Relaxed structures: K2P3

One point defect at a time was put into K2P3: P vacancy (site 1 of 2); K vacancy (10-fold site). The perfect cell has 40 atoms. Its lattice was held, and the atoms relaxed.

K2P3 (Fddd), relaxed in r2SCAN+D4:
{"group": "Fddd", "origin": 2, "cell": {"a": 8.276, "b": 14.699, "c": 18.587}, "sites": [["K", "16g", 0.125, 0.125, 0.2613], ["K", "16g", 0.125, 0.125, 0.4994], ["P", "16f", 0.125, 0.2712, 0.125], ["P", "32h", 0.101, 0.3017, 0.3769]]}

A neutral P vacancy (site 1 of 2) in K2P3 (Fddd), 40-atom cell, spin-polarized, relaxed in r2SCAN:
{"group": "C2", "cell": {"a": 18.678, "b": 14.803, "c": 8.341, "beta": 90.0}, "sites": [["K", "4c", 0.1113, 0.7423, 0.7499], ["K", "4c", 0.1118, 0.2522, 0.2479], ["K", "4c", 0.1211, 0.5002, 0.0202], ["K", "4c", 0.1233, 0.2529, 0.7453], ["K", "4c", 0.1244, 0.9988, 0.5007], ["K", "4c", 0.1265, 0.7489, 0.2538], ["K", "4c", 0.1361, 0.9977, 0.9987], ["K", "4c", 0.1493, 0.4927, 0.5093], ["P", "2a", 0, 0.1428, 0], ["P", "2a", 0, 0.8513, 0], ["P", "2b", 0, 0.3625, 0.5], ["P", "4c", 0.0016, 0.0702, 0.7757], ["P", "4c", 0.0021, 0.9242, 0.2242], ["P", "4c", 0.0116, 0.4475, 0.7106], ["P", "4c", 0.016, 0.5867, 0.3707], ["P", "4c", 0.2444, 0.8184, 0.5314], ["P", "4c", 0.245, 0.1736, 0.4664], ["P", "4c", 0.2488, 0.8922, 0.7542], ["P", "4c", 0.2491, 0.3213, 0.0204], ["P", "4c", 0.2492, 0.6758, 0.982], ["P", "4c", 0.2496, 0.1026, 0.2409]]}

A neutral P vacancy (site 1 of 2) in K2P3 (Fddd), 40-atom cell, spin-polarized, relaxed in PBEsol:
{"group": "C2", "cell": {"a": 18.532, "b": 14.642, "c": 8.245, "beta": 90.0}, "sites": [["K", "4c", 0.1127, 0.7418, 0.7503], ["K", "4c", 0.1136, 0.2519, 0.2483], ["K", "4c", 0.1213, 0.4999, 0.0203], ["K", "4c", 0.1228, 0.2529, 0.7454], ["K", "4c", 0.1245, 0.9987, 0.5008], ["K", "4c", 0.1261, 0.7495, 0.2536], ["K", "4c", 0.1343, 0.9977, 0.9988], ["K", "4c", 0.1485, 0.4922, 0.5089], ["P", "2a", 0, 0.1448, 0], ["P", "2a", 0, 0.8495, 0], ["P", "2b", 0, 0.3624, 0.5], ["P", "4c", 0.0014, 0.0712, 0.7728], ["P", "4c", 0.0019, 0.9234, 0.227], ["P", "4c", 0.0117, 0.4489, 0.7128], ["P", "4c", 0.0168, 0.5887, 0.3703], ["P", "4c", 0.245, 0.8189, 0.5285], ["P", "4c", 0.2456, 0.1722, 0.4692], ["P", "4c", 0.2479, 0.8936, 0.7543], ["P", "4c", 0.2489, 0.3219, 0.0173], ["P", "4c", 0.249, 0.6745, 0.9853], ["P", "4c", 0.2491, 0.1004, 0.2406]]}

A neutral P vacancy (site 1 of 2) in K2P3 (Fddd), 40-atom cell, spin-polarized, relaxed in r2SCAN+D4:
{"group": "C2", "cell": {"a": 18.587, "b": 14.699, "c": 8.276, "beta": 90.0}, "sites": [["K", "4c", 0.1113, 0.742, 0.7495], ["K", "4c", 0.1118, 0.2525, 0.2473], ["K", "4c", 0.121, 0.5012, 0.0205], ["K", "4c", 0.1231, 0.2527, 0.7452], ["K", "4c", 0.1249, 0.9987, 0.5006], ["K", "4c", 0.1262, 0.7492, 0.2542], ["K", "4c", 0.1358, 0.9977, 0.9987], ["K", "4c", 0.1492, 0.4925, 0.5099], ["P", "2a", 0, 0.1435, 0], ["P", "2a", 0, 0.8504, 0], ["P", "2b", 0, 0.3613, 0.5], ["P", "4c", 0.0016, 0.0705, 0.774], ["P", "4c", 0.0021, 0.9236, 0.2258], ["P", "4c", 0.0115, 0.4467, 0.7121], ["P", "4c", 0.016, 0.5869, 0.3697], ["P", "4c", 0.2444, 0.8188, 0.5302], ["P", "4c", 0.245, 0.1731, 0.4675], ["P", "4c", 0.2488, 0.8931, 0.7545], ["P", "4c", 0.2493, 0.322, 0.0184], ["P", "4c", 0.2495, 0.6755, 0.9841], ["P", "4c", 0.2495, 0.1018, 0.2403]]}

A neutral K vacancy (10-fold site) in K2P3 (Fddd), 40-atom cell, spin-polarized, relaxed in r2SCAN:
39
Lattice="-8.3409 0 0 0 -7.4016 -9.3391 0 -7.4016 9.3391" pbc="T T T"
K -4.204 -7.321 -7.052
K -8.338 -7.378 -6.799
P -3.958 -10.019 -4.707
P -2.084 -8.953 -4.683
P -6.244 -5.819 -4.671
P -4.408 -4.773 -4.687
P -0.212 -10.027 -4.632
P -8.132 -4.79 -4.575
K -4.141 -7.406 -2.555
K -8.338 -7.422 -2.334
K -2.085 -3.701 -2.298
K -6.256 -11.102 -2.24
K -2.085 -11.102 -2.121
K -6.256 -3.701 -2.074
P -6.489 -13.734 -0.043
P -1.87 -13.733 0.015
P -0.008 -12.663 0.008
P -4.163 -9.542 0.008
P -6.023 -8.471 -0.043
P -2.301 -8.471 0.015
P -6.009 -6.311 -0.007
P -2.27 -6.311 -0.046
P -4.147 -5.234 -0.009
P -0.024 -2.168 -0.009
P -6.502 -1.09 -0.007
P -1.9 -1.09 -0.046
K -2.085 -3.701 2.12
K -2.085 -11.102 2.302
K -8.307 -7.482 2.287
K -6.256 -3.701 2.322
K -4.173 -7.425 2.54
P -0.212 -4.784 4.633
P -8.104 -10.03 4.652
P -6.267 -8.985 4.668
P -2.087 -5.85 4.656
P -3.959 -4.776 4.708
P -4.379 -10.013 4.764
K -0.029 -7.397 6.784
K -4.173 -7.381 7.005

A neutral K vacancy (10-fold site) in K2P3 (Fddd), 40-atom cell, spin-polarized, relaxed in PBEsol:
39
Lattice="-8.2454 0 0 0 -7.3212 -9.2661 0 -7.3212 9.2661" pbc="T T T"
K -4.163 -7.223 -6.983
K -8.242 -7.289 -6.771
P -3.937 -9.896 -4.663
P -0.186 -9.904 -4.602
P -2.061 -8.828 -4.647
P -6.176 -5.788 -4.626
P -8.063 -4.748 -4.551
P -4.328 -4.737 -4.633
K -4.094 -7.314 -2.507
K -8.238 -7.326 -2.329
K -2.061 -3.661 -2.288
K -6.184 -10.982 -2.23
K -2.061 -10.982 -2.137
K -6.184 -3.661 -2.102
P -6.391 -13.573 -0.046
P -1.874 -13.569 0.003
P -0.008 -12.499 0.007
P -4.114 -9.465 0.007
P -5.977 -8.391 -0.046
P -2.249 -8.395 0.003
P -5.963 -6.227 -0.005
P -2.219 -6.229 -0.03
P -4.097 -5.151 -0.003
P -0.026 -2.171 -0.003
P -6.406 -1.095 -0.005
P -1.904 -1.092 -0.03
K -2.061 -3.661 2.135
K -2.061 -10.982 2.299
K -8.205 -7.42 2.283
K -6.184 -3.661 2.299
K -4.126 -7.354 2.495
P -8.04 -9.906 4.633
P -6.192 -8.854 4.64
P -2.062 -5.815 4.619
P -0.185 -4.747 4.603
P -4.305 -9.894 4.715
P -3.937 -4.738 4.664
K -0.029 -7.329 6.759
K -4.13 -7.317 6.937

A neutral K vacancy (10-fold site) in K2P3 (Fddd), 40-atom cell, spin-polarized, relaxed in r2SCAN+D4:
39
Lattice="-8.2765 0 0 0 -7.3495 -9.2934 0 -7.3495 9.2934" pbc="T T T"
K -4.164 -7.269 -7.009
K -8.268 -7.325 -6.767
P -3.942 -9.942 -4.685
P -2.069 -8.877 -4.664
P -4.36 -4.747 -4.667
P -0.198 -9.949 -4.61
P -6.196 -5.79 -4.65
P -8.083 -4.763 -4.559
K -4.116 -7.357 -2.538
K -0.001 -7.369 -2.328
K -2.069 -3.675 -2.285
K -6.207 -11.024 -2.234
K -2.069 -11.024 -2.113
K -6.207 -3.675 -2.072
P -6.417 -13.624 -0.037
P -1.86 -13.624 0.014
P -8.276 -12.554 0.017
P -4.139 -9.494 0.017
P -5.998 -8.424 -0.037
P -2.278 -8.424 0.014
P -5.983 -6.265 -0.007
P -2.247 -6.265 -0.043
P -4.121 -5.189 -0.006
P -0.017 -2.161 -0.006
P -6.432 -1.084 -0.007
P -1.892 -1.084 -0.043
K -2.069 -3.675 2.109
K -2.069 -11.024 2.292
K -8.251 -7.43 2.284
K -6.207 -3.675 2.302
K -4.147 -7.374 2.526
P -8.055 -9.952 4.627
P -6.218 -8.909 4.643
P -2.07 -5.822 4.629
P -0.197 -4.757 4.608
P -4.332 -9.936 4.735
P -3.941 -4.75 4.683
K -0.022 -7.342 6.756
K -4.138 -7.33 6.965
